Relaxed structures: AsP2

The crystal structure of AsP2 was changed from P21/m to pyrite or Pc. The composition was held, and the atoms and the lattice relaxed within each structure's symmetry.

AsP2 (P21/m), unstable to distortion according to a learned potential, relaxed in PBE+D3(BJ) (VASP):
{"group": "P2_1/m", "cell": {"a": 3.955, "b": 3.478, "c": 7.821, "beta": 103.82}, "sites": [["As", "2e", 0.418, 0.25, 0.1941], ["P", "2e", 0.1456, 0.75, 0.4587], ["P", "2e", 0.195, 0.25, 0.8382]]}

AsP2 (Pa-3), relaxed in PBE+D3(BJ) (VASP):
{"group": "Pa-3", "cell": {"a": 6.037}, "sites": [["As", "4a", 0, 0, 0], ["P", "8c", 0.1015, 0.6015, 0.8985]]}

AsP2 (C2/m), relaxed in PBE+D3(BJ) (VASP):
{"group": "C2/m", "cell": {"a": 6.157, "b": 3.535, "c": 4.368, "beta": 90.33}, "sites": [["As", "2a", 0, 0, 0], ["P", "4i", 0.1665, 0.5, 0.652]]}
